Relaxed structures from a DFT study of B on Te's site in MoTe2 (P63/mmc)

They can include metastable forms and reference structures, such as a clean host or a free molecule. Learned potentials proposed many of the starting structures, and made any amorphous part.

A periodic cell (BMo18Te35, charge -1), relaxed in r2SCAN+rVV10:
54
Lattice="10.6266 0 0 5.3133 9.2029 0 0 0 14.1809" pbc="T T T"
Te 1.78 1.019 1.713
Te 5.316 1.022 1.717
Te 8.851 1.019 1.713
Te 3.547 4.093 1.722
Te 7.083 4.093 1.722
Te 10.629 4.097 1.713
Te 5.315 7.154 1.721
Te 8.86 7.158 1.718
Te 12.398 7.158 1.717
Mo 3.54 2.039 3.514
Mo 7.082 2.04 3.515
Mo 10.624 2.04 3.496
Mo 5.31 5.108 3.524
Mo 8.853 5.108 3.515
Mo 12.394 5.109 3.514
Mo 7.081 8.174 3.514
Mo 10.625 8.176 3.516
Mo 14.165 8.175 3.515
Te 1.767 1.026 5.303
Te 5.316 1.024 5.312
Te 8.865 1.026 5.304
Te 3.539 4.087 5.316
Te 7.091 4.087 5.315
Te 10.63 4.083 5.305
Te 5.315 7.163 5.316
Te 8.858 7.157 5.311
Te 12.402 7.157 5.313
Te 3.48 2.04 8.803
Te 7.144 2.041 8.802
Te 5.318 5.114 8.8
Te 8.887 5.056 8.794
Te 12.364 5.057 8.802
Te 7.054 8.232 8.792
Te 10.623 8.176 8.808
Te 14.196 8.232 8.8
B 10.615 2.044 9.891
Mo 1.757 1.03 10.642
Mo 8.881 1.037 10.637
Mo 5.316 1.052 10.583
Mo 3.544 4.091 10.581
Mo 7.1 4.091 10.584
Mo 10.628 4.071 10.644
Mo 8.83 7.142 10.581
Mo 12.426 7.145 10.582
Mo 5.322 7.171 10.583
Te 10.622 8.173 12.341
Te 7.068 2.047 12.391
Te 3.557 2.051 12.391
Te 5.315 5.112 12.369
Te 8.844 5.123 12.396
Te 12.411 5.119 12.391
Te 7.091 8.16 12.395
Te 14.164 8.162 12.389
Te 10.626 2.041 12.465

A periodic cell (BMo18Te35, charge +1), relaxed in r2SCAN+rVV10:
54
Lattice="10.6266 0 0 5.3133 9.2029 0 0 0 14.1809" pbc="T T T"
Te 1.78 1.019 1.765
Te 5.319 1.018 1.775
Te 8.854 1.018 1.771
Te 3.552 4.093 1.77
Te 7.09 4.092 1.772
Te 10.63 4.092 1.764
Te 5.32 7.159 1.771
Te 8.862 7.158 1.772
Te 12.4 7.16 1.776
Mo 3.543 2.041 3.564
Mo 7.083 2.043 3.573
Mo 10.629 2.041 3.553
Mo 5.318 5.112 3.569
Mo 8.859 5.108 3.569
Mo 12.395 5.106 3.564
Mo 7.085 8.177 3.57
Mo 10.626 8.173 3.576
Mo 14.172 8.175 3.573
Te 1.771 1.029 5.354
Te 5.313 1.024 5.359
Te 8.869 1.029 5.358
Te 3.547 4.092 5.351
Te 7.092 4.093 5.361
Te 10.633 4.081 5.356
Te 5.321 7.158 5.363
Te 8.854 7.154 5.364
Te 12.403 7.153 5.36
Te 3.496 2.066 8.725
Te 12.398 5.06 8.719
Te 7.136 2.022 8.767
Te 8.915 5.037 8.775
Te 5.3 5.102 8.811
Te 10.639 8.182 8.754
Te 14.181 8.236 8.762
Te 7.05 8.266 8.772
B 10.518 1.962 9.989
Mo 5.287 1.045 10.544
Mo 8.84 7.149 10.523
Mo 12.41 7.12 10.542
Mo 5.303 7.206 10.549
Mo 8.8 0.99 10.643
Mo 1.819 1.114 10.578
Mo 3.477 4.051 10.575
Mo 7.119 4.055 10.552
Mo 10.735 4.078 10.575
Te 5.315 5.112 12.312
Te 8.884 5.119 12.332
Te 7.107 8.193 12.336
Te 10.622 8.169 12.314
Te 3.552 2.044 12.415
Te 7.033 2.043 12.399
Te 10.632 2.044 12.419
Te 12.404 5.116 12.414
Te 14.144 8.133 12.398

A periodic cell (BMo18Te35, atomic moments summing to 0.9 μB), relaxed in r2SCAN+rVV10:
54
Lattice="10.6266 0 0 5.3133 9.2029 0 0 0 14.1809" pbc="T T T"
Te 1.78 1.02 1.721
Te 5.317 1.02 1.73
Te 8.852 1.02 1.724
Te 3.549 4.093 1.729
Te 7.085 4.093 1.729
Te 10.629 4.096 1.722
Te 5.316 7.157 1.728
Te 8.86 7.159 1.728
Te 12.399 7.161 1.73
Mo 3.54 2.041 3.521
Mo 7.082 2.041 3.524
Mo 10.626 2.041 3.506
Mo 5.312 5.109 3.528
Mo 8.854 5.108 3.522
Mo 12.394 5.109 3.52
Mo 7.081 8.176 3.522
Mo 10.623 8.175 3.528
Mo 14.167 8.176 3.524
Te 1.77 1.028 5.309
Te 5.315 1.025 5.317
Te 8.866 1.028 5.31
Te 3.542 4.09 5.316
Te 7.092 4.09 5.32
Te 10.631 4.084 5.31
Te 5.318 7.161 5.32
Te 8.855 7.156 5.319
Te 12.402 7.156 5.318
Te 7.136 2.026 8.791
Te 3.49 2.053 8.772
Te 5.305 5.105 8.809
Te 8.901 5.053 8.794
Te 12.382 5.063 8.768
Te 7.055 8.247 8.794
Te 10.628 8.179 8.78
Te 14.182 8.233 8.787
B 10.571 2.009 9.933
Mo 5.301 1.039 10.571
Mo 8.846 1.017 10.645
Mo 1.793 1.076 10.62
Mo 3.513 4.074 10.586
Mo 7.107 4.071 10.573
Mo 10.686 4.079 10.616
Mo 12.41 7.138 10.569
Mo 5.308 7.186 10.572
Mo 8.841 7.151 10.559
Te 5.315 5.111 12.348
Te 10.622 8.172 12.343
Te 3.559 2.049 12.411
Te 7.049 2.042 12.398
Te 8.865 5.122 12.367
Te 12.41 5.123 12.411
Te 14.151 8.147 12.397
Te 7.097 8.176 12.369
Te 10.633 2.046 12.451

A periodic cell (BMo38Te75, charge -1), relaxed in r2SCAN+rVV10:
114
Lattice="-12.3977 -9.2029 0 -14.1688 6.1353 0 -7.0844 0 -14.1809" pbc="T T T"
Te -17.707 -8.182 -12.439
Te -26.566 -5.111 -12.432
Te -23.024 -5.111 -12.432
Te -19.481 -5.11 -12.44
Te -15.94 -5.114 -12.433
Te -28.339 -2.043 -12.432
Te -24.796 -2.043 -12.434
Te -21.254 -2.043 -12.433
Te -17.712 -2.047 -12.433
Te -14.168 -2.048 -12.432
Te -10.624 -2.047 -12.434
Te -26.566 1.022 -12.433
Te -23.024 1.024 -12.433
Te -19.483 1.023 -12.433
Te -15.943 1.021 -12.431
Te -12.396 1.022 -12.432
Te -8.858 1.019 -12.44
Te -21.252 4.092 -12.434
Te -17.712 4.092 -12.432
Mo -19.482 -7.158 -10.653
Mo -15.943 -7.158 -10.635
Mo -28.338 -4.089 -10.636
Mo -24.794 -4.089 -10.636
Mo -21.251 -4.092 -10.637
Mo -17.713 -4.093 -10.636
Mo -14.17 -4.092 -10.635
Mo -26.568 -1.022 -10.635
Mo -23.025 -1.022 -10.636
Mo -19.483 -1.022 -10.636
Mo -15.941 -1.025 -10.636
Mo -12.397 -1.024 -10.637
Mo -8.855 -1.02 -10.636
Mo -24.795 2.045 -10.636
Mo -21.254 2.047 -10.636
Mo -17.713 2.047 -10.636
Mo -14.168 2.045 -10.637
Mo -10.623 2.045 -10.637
Mo -19.483 5.116 -10.635
Te -17.721 -8.174 -8.841
Te -23.021 -5.113 -8.84
Te -19.482 -5.125 -8.843
Te -15.942 -5.113 -8.837
Te -12.396 -5.113 -8.839
Te -28.34 -2.044 -8.838
Te -24.796 -2.044 -8.838
Te -21.253 -2.047 -8.84
Te -17.713 -2.048 -8.84
Te -14.169 -2.045 -8.839
Te -10.625 -2.043 -8.84
Te -23.023 1.023 -8.838
Te -19.482 1.023 -8.839
Te -15.939 1.022 -8.84
Te -12.395 1.023 -8.841
Te -8.845 1.029 -8.843
Te -21.253 4.093 -8.838
Te -17.712 4.093 -8.839
Te -14.168 4.09 -8.839
Te -12.414 -7.155 -5.369
Te -24.787 -4.097 -5.36
Te -14.18 -4.093 -5.359
Te -10.618 -4.079 -5.369
Te -23.019 -1.038 -5.369
Te -19.483 -1.048 -5.358
Te -15.942 -1.035 -5.372
Te -12.375 -1.011 -5.355
Te -14.157 2.05 -5.371
Te -21.252 2.055 -5.36
Te -17.722 2.053 -5.373
Te -15.961 5.126 -5.359
Te -16.029 -7.157 -5.335
Te -21.211 -4.167 -5.337
Te -17.756 -4.167 -5.335
Te -8.81 -0.949 -5.335
Te -5.357 -0.947 -5.338
Te -10.541 2.047 -5.336
B -7.095 2.044 -4.224
Mo -14.184 -8.163 -3.565
Mo -15.942 -5.113 -3.551
Mo -12.394 -5.109 -3.576
Mo -8.855 -5.119 -3.576
Mo -21.261 -2.068 -3.563
Mo -17.7 -2.064 -3.566
Mo -24.801 -2.043 -3.576
Mo -14.162 -2.04 -3.574
Mo -10.602 -2.044 -3.563
Mo -7.081 -2.045 -3.551
Mo -19.481 1.014 -3.576
Mo -15.94 1.023 -3.584
Mo -12.385 1.042 -3.565
Mo -17.734 4.091 -3.567
Mo -14.176 4.094 -3.576
Mo -23.023 -5.113 -3.55
Mo -19.485 -5.134 -3.476
Mo -8.837 1.034 -3.478
Mo -5.334 1.032 -3.477
Te -12.399 -7.154 -1.78
Te -24.81 -4.083 -1.774
Te -14.159 -4.082 -1.774
Te -10.623 -4.096 -1.778
Te -7.082 -4.106 -1.775
Te -23.03 -1.025 -1.779
Te -19.48 -1.036 -1.783
Te -15.933 -1.015 -1.782
Te -12.387 -1.014 -1.783
Te -17.71 2.037 -1.784
Te -14.177 2.05 -1.783
Te -15.953 5.116 -1.784
Te -15.918 -7.149 -1.735
Te -21.275 -4.075 -1.731
Te -17.69 -4.072 -1.735
Te -8.857 -1.05 -1.733
Te -5.307 -1.05 -1.734
Te -7.084 2.044 -1.652
Te -10.653 2.056 -1.733

A periodic cell (BMo38Te75, charge +1), relaxed in r2SCAN+rVV10:
114
Lattice="-12.3977 -9.2029 0 -14.1688 6.1353 0 -7.0844 0 -14.1809" pbc="T T T"
Te -17.709 -8.182 -12.482
Te -26.566 -5.109 -12.457
Te -23.023 -5.109 -12.46
Te -19.484 -5.108 -12.478
Te -15.94 -5.113 -12.473
Te -28.335 -2.047 -12.467
Te -24.793 -2.042 -12.455
Te -21.255 -2.042 -12.459
Te -17.715 -2.044 -12.465
Te -14.165 -2.046 -12.467
Te -10.627 -2.047 -12.469
Te -26.565 1.019 -12.468
Te -23.024 1.021 -12.46
Te -19.486 1.021 -12.46
Te -15.941 1.024 -12.459
Te -12.398 1.025 -12.462
Te -8.859 1.02 -12.473
Te -21.255 4.088 -12.469
Te -17.709 4.093 -12.462
Mo -19.479 -7.157 -10.69
Mo -15.943 -7.161 -10.678
Mo -28.338 -4.088 -10.662
Mo -24.793 -4.091 -10.66
Mo -21.247 -4.093 -10.667
Mo -17.714 -4.094 -10.675
Mo -14.166 -4.092 -10.674
Mo -26.569 -1.022 -10.664
Mo -23.023 -1.022 -10.657
Mo -19.481 -1.023 -10.662
Mo -15.938 -1.027 -10.669
Mo -12.396 -1.023 -10.67
Mo -8.855 -1.021 -10.672
Mo -24.796 2.045 -10.668
Mo -21.254 2.048 -10.664
Mo -17.714 2.047 -10.665
Mo -14.166 2.046 -10.663
Mo -10.622 2.045 -10.667
Mo -19.485 5.119 -10.674
Te -17.719 -8.172 -8.881
Te -23.017 -5.113 -8.869
Te -19.477 -5.127 -8.877
Te -15.94 -5.115 -8.885
Te -12.4 -5.11 -8.872
Te -21.249 -2.052 -8.867
Te -17.708 -2.053 -8.873
Te -28.347 -2.04 -8.872
Te -24.798 -2.044 -8.867
Te -14.165 -2.048 -8.875
Te -10.623 -2.042 -8.875
Te -23.026 1.029 -8.868
Te -19.483 1.025 -8.869
Te -15.94 1.019 -8.873
Te -12.391 1.021 -8.872
Te -8.841 1.028 -8.878
Te -21.253 4.099 -8.874
Te -17.72 4.096 -8.873
Te -14.17 4.09 -8.867
Te -12.389 -7.153 -5.411
Te -15.978 -7.125 -5.432
Te -21.174 -4.175 -5.357
Te -24.767 -4.1 -5.404
Te -17.7 -4.132 -5.43
Te -14.188 -4.098 -5.38
Te -10.62 -4.068 -5.404
Te -23.003 -1.019 -5.423
Te -19.466 -1.019 -5.42
Te -15.93 -1.021 -5.415
Te -12.387 -1.014 -5.395
Te -8.838 -0.947 -5.388
Te -5.35 -0.908 -5.358
Te -14.147 2.048 -5.41
Te -10.552 2.028 -5.392
Te -21.247 2.081 -5.403
Te -17.707 2.07 -5.427
Te -15.937 5.13 -5.419
B -7.205 1.984 -4.153
Mo -14.18 -8.158 -3.622
Mo -23.009 -5.145 -3.598
Mo -19.352 -5.129 -3.564
Mo -15.984 -5.137 -3.581
Mo -12.387 -5.117 -3.614
Mo -8.845 -5.104 -3.62
Mo -17.701 -2.057 -3.62
Mo -24.773 -2.041 -3.624
Mo -21.24 -2.046 -3.626
Mo -14.171 -2.031 -3.607
Mo -10.615 -2.03 -3.592
Mo -7.106 -2.008 -3.594
Mo -19.468 1.034 -3.626
Mo -15.942 1.034 -3.626
Mo -12.378 1.033 -3.596
Mo -5.266 1.149 -3.563
Mo -17.711 4.109 -3.624
Mo -14.164 4.103 -3.621
Mo -8.909 0.993 -3.491
Te -12.381 -7.163 -1.824
Te -24.787 -4.082 -1.82
Te -21.217 -4.083 -1.825
Te -14.163 -4.088 -1.819
Te -10.619 -4.097 -1.814
Te -7.07 -4.086 -1.82
Te -23.006 -1.018 -1.824
Te -19.472 -1.019 -1.83
Te -15.942 -1.001 -1.819
Te -12.399 -1.017 -1.803
Te -5.291 -0.987 -1.821
Te -17.707 2.061 -1.825
Te -14.176 2.056 -1.821
Te -15.94 5.127 -1.827
Te -15.897 -7.145 -1.742
Te -17.681 -4.053 -1.744
Te -8.865 -1.066 -1.732
Te -10.673 2.064 -1.734
Te -7.07 2.057 -1.71

A periodic cell (BMo38Te75, atomic moments summing to 0.9 μB), relaxed in r2SCAN+rVV10:
114
Lattice="-12.3977 -9.2029 0 -14.1688 6.1353 0 -7.0844 0 -14.1809" pbc="T T T"
Te -17.706 -8.182 -12.449
Te -26.565 -5.11 -12.438
Te -23.022 -5.111 -12.439
Te -19.481 -5.108 -12.45
Te -15.939 -5.113 -12.444
Te -28.337 -2.045 -12.443
Te -24.794 -2.041 -12.44
Te -21.254 -2.043 -12.439
Te -17.713 -2.045 -12.44
Te -14.167 -2.046 -12.441
Te -10.624 -2.046 -12.443
Te -26.566 1.023 -12.443
Te -23.024 1.024 -12.441
Te -19.483 1.023 -12.438
Te -15.941 1.024 -12.437
Te -12.396 1.024 -12.44
Te -8.858 1.02 -12.446
Te -21.252 4.091 -12.442
Te -17.711 4.093 -12.438
Mo -19.481 -7.157 -10.662
Mo -15.942 -7.158 -10.647
Mo -28.338 -4.088 -10.643
Mo -24.794 -4.088 -10.643
Mo -21.249 -4.091 -10.645
Mo -17.712 -4.093 -10.647
Mo -14.168 -4.091 -10.646
Mo -26.568 -1.021 -10.645
Mo -23.024 -1.021 -10.642
Mo -19.483 -1.022 -10.641
Mo -15.94 -1.025 -10.645
Mo -12.397 -1.023 -10.646
Mo -8.855 -1.02 -10.645
Mo -24.795 2.046 -10.645
Mo -21.254 2.048 -10.643
Mo -17.713 2.048 -10.642
Mo -14.167 2.046 -10.643
Mo -10.623 2.045 -10.645
Mo -19.483 5.117 -10.644
Te -17.719 -8.172 -8.852
Te -19.48 -5.124 -8.853
Te -15.94 -5.113 -8.852
Te -8.843 1.03 -8.853
Te -23.02 -5.112 -8.848
Te -12.397 -5.112 -8.848
Te -28.341 -2.042 -8.849
Te -24.797 -2.043 -8.847
Te -21.253 -2.049 -8.846
Te -17.711 -2.049 -8.849
Te -14.168 -2.046 -8.849
Te -10.625 -2.043 -8.85
Te -23.024 1.025 -8.846
Te -19.483 1.024 -8.846
Te -15.938 1.022 -8.848
Te -12.394 1.022 -8.848
Te -21.253 4.095 -8.847
Te -17.713 4.095 -8.847
Te -14.167 4.092 -8.847
Te -12.407 -7.157 -5.384
Te -16.006 -7.146 -5.372
Te -17.734 -4.152 -5.374
Te -24.784 -4.101 -5.375
Te -14.189 -4.1 -5.365
Te -10.626 -4.077 -5.381
Te -23.019 -1.034 -5.39
Te -19.482 -1.042 -5.38
Te -15.945 -1.033 -5.386
Te -12.391 -1.017 -5.371
Te -8.832 -0.956 -5.358
Te -14.159 2.046 -5.384
Te -10.555 2.033 -5.356
Te -21.257 2.059 -5.377
Te -17.721 2.055 -5.393
Te -15.955 5.125 -5.379
Te -21.203 -4.17 -5.339
Te -5.357 -0.939 -5.341
B -7.153 2.007 -4.187
Mo -14.185 -8.165 -3.583
Mo -23.025 -5.134 -3.567
Mo -15.964 -5.125 -3.559
Mo -12.397 -5.116 -3.588
Mo -8.857 -5.117 -3.592
Mo -21.26 -2.061 -3.586
Mo -17.705 -2.065 -3.584
Mo -24.794 -2.046 -3.592
Mo -14.173 -2.041 -3.585
Mo -10.617 -2.038 -3.574
Mo -7.103 -2.035 -3.569
Mo -19.48 1.019 -3.594
Mo -15.947 1.024 -3.598
Mo -12.388 1.03 -3.576
Mo -17.729 4.091 -3.588
Mo -14.176 4.093 -3.59
Mo -19.425 -5.128 -3.509
Mo -8.874 1.01 -3.486
Mo -5.299 1.077 -3.509
Te -12.395 -7.16 -1.794
Te -24.806 -4.086 -1.789
Te -21.255 -4.083 -1.769
Te -14.165 -4.087 -1.788
Te -10.628 -4.099 -1.792
Te -7.083 -4.101 -1.793
Te -23.027 -1.024 -1.794
Te -19.482 -1.032 -1.8
Te -15.943 -1.013 -1.794
Te -12.401 -1.02 -1.788
Te -5.308 -1.029 -1.77
Te -17.714 2.041 -1.797
Te -14.183 2.046 -1.798
Te -15.953 5.117 -1.798
Te -15.908 -7.148 -1.73
Te -17.686 -4.064 -1.729
Te -8.868 -1.061 -1.734
Te -7.08 2.046 -1.679
Te -10.667 2.053 -1.733

A periodic cell (BMo18Te35, net moment 1 μB), relaxed in HSE06:
54
Lattice="10.6266 0 0 5.3133 9.2029 0 0 0 14.1809" pbc="T T T"
Te 1.778 1.02 1.746
Te 8.853 1.02 1.747
Te 10.629 4.095 1.745
Te 5.316 1.02 1.752
Te 3.548 4.092 1.752
Te 7.085 4.092 1.752
Te 5.316 7.156 1.751
Te 8.859 7.158 1.752
Te 12.398 7.159 1.752
Mo 3.541 2.041 3.521
Mo 7.083 2.041 3.523
Mo 10.626 2.042 3.508
Mo 5.313 5.11 3.526
Mo 8.855 5.108 3.522
Mo 12.395 5.109 3.52
Mo 7.082 8.177 3.522
Mo 10.625 8.177 3.525
Mo 14.168 8.176 3.522
Te 1.767 1.027 5.288
Te 5.315 1.024 5.294
Te 8.866 1.027 5.288
Te 3.543 4.09 5.293
Te 7.09 4.09 5.295
Te 10.63 4.082 5.289
Te 5.317 7.16 5.296
Te 8.856 7.156 5.295
Te 12.401 7.157 5.294
Te 7.135 2.028 8.813
Te 3.493 2.056 8.796
Te 5.311 5.109 8.846
Te 8.901 5.051 8.82
Te 12.385 5.062 8.791
Te 7.055 8.247 8.819
Te 10.629 8.178 8.82
Te 14.181 8.227 8.809
B 10.552 2.003 9.99
Mo 1.801 1.07 10.631
Mo 5.301 1.051 10.579
Mo 3.511 4.073 10.591
Mo 7.117 4.065 10.582
Mo 10.687 4.09 10.63
Mo 8.83 7.143 10.57
Mo 12.418 7.13 10.579
Mo 5.307 7.196 10.581
Mo 8.83 1.005 10.65
Te 5.318 5.113 12.324
Te 10.624 8.175 12.317
Te 7.05 2.044 12.39
Te 10.629 2.042 12.424
Te 3.559 2.053 12.4
Te 8.863 5.121 12.361
Te 12.416 5.12 12.403
Te 14.152 8.145 12.39
Te 7.097 8.176 12.362

A periodic cell (BMo18Te35, net moment 1 μB), relaxed in DD-RSH-CAM:
54
Lattice="10.6266 0 0 5.3133 9.2029 0 0 0 14.1809" pbc="T T T"
Te 1.779 1.02 1.742
Te 5.316 1.021 1.748
Te 8.853 1.02 1.743
Te 3.549 4.093 1.748
Te 7.085 4.093 1.748
Te 10.629 4.095 1.741
Te 5.316 7.156 1.747
Te 8.859 7.159 1.748
Te 12.398 7.16 1.748
Mo 3.541 2.041 3.521
Mo 7.083 2.041 3.523
Mo 10.626 2.042 3.507
Mo 5.313 5.11 3.527
Mo 8.855 5.108 3.522
Mo 12.395 5.109 3.521
Mo 7.082 8.177 3.522
Mo 10.625 8.177 3.526
Mo 14.168 8.176 3.523
Te 1.767 1.028 5.292
Te 5.315 1.024 5.298
Te 8.867 1.028 5.293
Te 3.543 4.09 5.297
Te 7.09 4.09 5.3
Te 10.63 4.082 5.293
Te 5.317 7.161 5.301
Te 8.856 7.157 5.299
Te 12.402 7.157 5.298
Te 7.135 2.027 8.809
Te 3.491 2.056 8.789
Te 5.311 5.109 8.844
Te 8.902 5.051 8.815
Te 12.385 5.061 8.784
Te 7.055 8.248 8.814
Te 10.629 8.179 8.817
Te 14.18 8.228 8.805
B 10.551 2.003 9.987
Mo 1.801 1.071 10.63
Mo 5.299 1.053 10.579
Mo 3.51 4.072 10.59
Mo 7.119 4.064 10.581
Mo 10.687 4.089 10.629
Mo 8.829 7.142 10.569
Mo 12.419 7.128 10.578
Mo 5.308 7.199 10.58
Mo 8.83 1.006 10.65
Te 5.318 5.112 12.326
Te 10.624 8.175 12.319
Te 7.049 2.043 12.393
Te 10.628 2.042 12.429
Te 3.559 2.054 12.406
Te 8.863 5.122 12.366
Te 12.416 5.119 12.409
Te 14.151 8.144 12.394
Te 7.097 8.176 12.366

A periodic cell (BMo18Te35, charge +1), relaxed in HSE06:
54
Lattice="10.6266 0 0 5.3133 9.2029 0 0 0 14.1809" pbc="T T T"
Te 1.779 1.019 1.79
Te 5.318 1.016 1.8
Te 8.854 1.018 1.796
Te 3.551 4.091 1.796
Te 7.088 4.09 1.797
Te 10.629 4.091 1.79
Te 5.318 7.157 1.797
Te 8.86 7.157 1.798
Te 12.399 7.159 1.801
Mo 3.541 2.039 3.56
Mo 7.082 2.041 3.567
Mo 10.627 2.04 3.551
Mo 5.316 5.11 3.566
Mo 8.856 5.106 3.563
Mo 12.395 5.105 3.559
Mo 7.083 8.176 3.564
Mo 10.624 8.173 3.572
Mo 14.169 8.173 3.567
Te 1.771 1.027 5.323
Te 5.313 1.023 5.331
Te 8.866 1.026 5.325
Te 3.546 4.09 5.324
Te 7.092 4.092 5.331
Te 10.632 4.083 5.323
Te 5.32 7.158 5.332
Te 8.853 7.154 5.333
Te 12.402 7.152 5.33
Te 3.505 2.068 8.748
Te 12.403 5.066 8.742
Te 7.131 2.022 8.794
Te 8.92 5.046 8.805
Te 5.296 5.1 8.842
Te 10.642 8.185 8.778
Te 14.175 8.231 8.789
Te 7.059 8.266 8.802
B 10.514 1.961 10.017
Mo 12.404 7.121 10.549
Mo 8.849 7.156 10.529
Mo 5.286 1.042 10.551
Mo 8.798 0.989 10.649
Mo 1.823 1.125 10.579
Mo 3.471 4.049 10.582
Mo 7.127 4.057 10.554
Mo 10.745 4.077 10.576
Mo 5.305 7.21 10.552
Te 5.315 5.112 12.285
Te 8.891 5.122 12.308
Te 7.111 8.198 12.31
Te 10.626 8.174 12.297
Te 3.55 2.043 12.396
Te 7.028 2.046 12.376
Te 10.634 2.045 12.398
Te 12.401 5.116 12.397
Te 14.143 8.127 12.374

A periodic cell (BMo18Te35, charge -1), relaxed in HSE06:
54
Lattice="10.6266 0 0 5.3133 9.2029 0 0 0 14.1809" pbc="T T T"
Te 1.778 1.017 1.739
Te 5.314 1.021 1.742
Te 8.849 1.017 1.739
Te 3.546 4.091 1.747
Te 7.081 4.092 1.747
Te 10.627 4.096 1.739
Te 5.313 7.152 1.746
Te 8.858 7.157 1.743
Te 12.396 7.157 1.742
Mo 3.54 2.039 3.514
Mo 7.081 2.039 3.515
Mo 10.623 2.04 3.496
Mo 5.309 5.107 3.524
Mo 8.853 5.108 3.515
Mo 12.394 5.109 3.514
Mo 7.081 8.174 3.514
Mo 10.624 8.176 3.516
Mo 14.165 8.175 3.515
Te 1.765 1.024 5.277
Te 5.314 1.022 5.287
Te 8.864 1.024 5.278
Te 3.537 4.085 5.29
Te 7.089 4.085 5.29
Te 10.628 4.081 5.279
Te 5.314 7.161 5.29
Te 8.856 7.156 5.286
Te 12.399 7.155 5.287
Te 3.482 2.042 8.828
Te 7.146 2.042 8.828
Te 5.32 5.115 8.825
Te 8.889 5.058 8.819
Te 12.366 5.059 8.828
Te 7.056 8.234 8.818
Te 10.625 8.178 8.834
Te 14.198 8.234 8.825
B 10.617 2.046 9.917
Mo 1.757 1.031 10.642
Mo 8.881 1.037 10.637
Mo 5.317 1.053 10.583
Mo 3.544 4.092 10.581
Mo 7.1 4.091 10.584
Mo 10.628 4.071 10.644
Mo 8.831 7.142 10.581
Mo 12.426 7.145 10.582
Mo 5.322 7.171 10.582
Te 5.317 5.114 12.344
Te 10.623 8.175 12.316
Te 7.07 2.049 12.366
Te 10.628 2.042 12.439
Te 3.558 2.053 12.366
Te 8.846 5.125 12.37
Te 12.413 5.12 12.366
Te 7.093 8.162 12.369
Te 14.165 8.163 12.364

A periodic cell (BMo18Te35, atomic moments summing to 0.9 μB), relaxed in HSE06:
54
Lattice="10.6266 0 0 5.3133 9.2029 0 0 0 14.1809" pbc="T T T"
Te 1.778 1.019 1.747
Te 8.852 1.019 1.748
Te 10.628 4.093 1.747
Te 5.315 1.02 1.753
Te 3.547 4.091 1.755
Te 7.084 4.091 1.754
Te 5.315 7.155 1.753
Te 8.857 7.157 1.753
Te 12.397 7.158 1.754
Mo 3.54 2.04 3.52
Mo 7.082 2.04 3.522
Mo 10.626 2.041 3.507
Mo 5.312 5.109 3.525
Mo 8.854 5.107 3.521
Mo 12.394 5.108 3.52
Mo 7.081 8.176 3.521
Mo 10.623 8.176 3.524
Mo 14.167 8.176 3.522
Te 1.767 1.026 5.284
Te 5.314 1.023 5.29
Te 8.865 1.026 5.285
Te 3.542 4.088 5.289
Te 7.089 4.089 5.291
Te 10.629 4.082 5.285
Te 5.316 7.159 5.292
Te 8.855 7.155 5.291
Te 12.4 7.156 5.29
Te 7.138 2.029 8.817
Te 3.492 2.057 8.8
Te 8.903 5.053 8.823
Te 12.386 5.062 8.795
Te 7.057 8.247 8.822
Te 10.63 8.18 8.823
Te 14.183 8.229 8.813
Te 5.312 5.11 8.85
B 10.553 2.004 9.994
Mo 1.802 1.07 10.632
Mo 5.301 1.053 10.579
Mo 3.511 4.074 10.592
Mo 7.119 4.066 10.582
Mo 10.686 4.091 10.631
Mo 8.832 7.144 10.57
Mo 12.419 7.13 10.579
Mo 5.309 7.198 10.582
Mo 8.83 1.006 10.653
Te 5.319 5.114 12.321
Te 10.626 8.177 12.313
Te 7.049 2.045 12.388
Te 10.631 2.043 12.423
Te 3.56 2.054 12.398
Te 8.864 5.123 12.36
Te 12.417 5.121 12.401
Te 14.152 8.144 12.389
Te 7.099 8.177 12.36

A periodic cell (BMo18Te35, charge +1), relaxed in DD-RSH-CAM:
54
Lattice="10.6266 0 0 5.3133 9.2029 0 0 0 14.1809" pbc="T T T"
Te 1.779 1.019 1.785
Te 5.319 1.017 1.795
Te 8.854 1.019 1.791
Te 3.551 4.092 1.79
Te 7.088 4.091 1.792
Te 10.63 4.092 1.785
Te 5.318 7.158 1.792
Te 8.861 7.157 1.794
Te 12.399 7.16 1.796
Mo 3.542 2.039 3.56
Mo 7.082 2.041 3.568
Mo 10.628 2.04 3.551
Mo 5.316 5.11 3.566
Mo 8.856 5.106 3.564
Mo 12.395 5.106 3.56
Mo 7.083 8.175 3.565
Mo 10.624 8.173 3.573
Mo 14.17 8.174 3.569
Te 1.772 1.027 5.327
Te 5.313 1.024 5.335
Te 8.868 1.028 5.33
Te 3.546 4.09 5.327
Te 7.092 4.092 5.336
Te 10.633 4.083 5.329
Te 5.321 7.158 5.338
Te 8.854 7.154 5.339
Te 12.403 7.152 5.335
Te 3.503 2.067 8.742
Te 12.401 5.065 8.736
Te 7.131 2.021 8.79
Te 8.92 5.046 8.799
Te 5.296 5.1 8.842
Te 10.642 8.185 8.774
Te 14.175 8.23 8.785
Te 7.058 8.266 8.796
B 10.514 1.96 10.011
Mo 12.405 7.119 10.548
Mo 8.848 7.155 10.529
Mo 5.284 1.042 10.55
Mo 8.798 0.989 10.648
Mo 1.82 1.122 10.578
Mo 3.468 4.048 10.58
Mo 7.13 4.056 10.554
Mo 10.741 4.075 10.574
Mo 5.306 7.213 10.552
Te 5.315 5.111 12.288
Te 8.892 5.122 12.313
Te 7.111 8.198 12.317
Te 10.626 8.173 12.301
Te 3.548 2.043 12.401
Te 7.029 2.044 12.38
Te 10.632 2.044 12.402
Te 12.399 5.114 12.401
Te 14.142 8.127 12.38
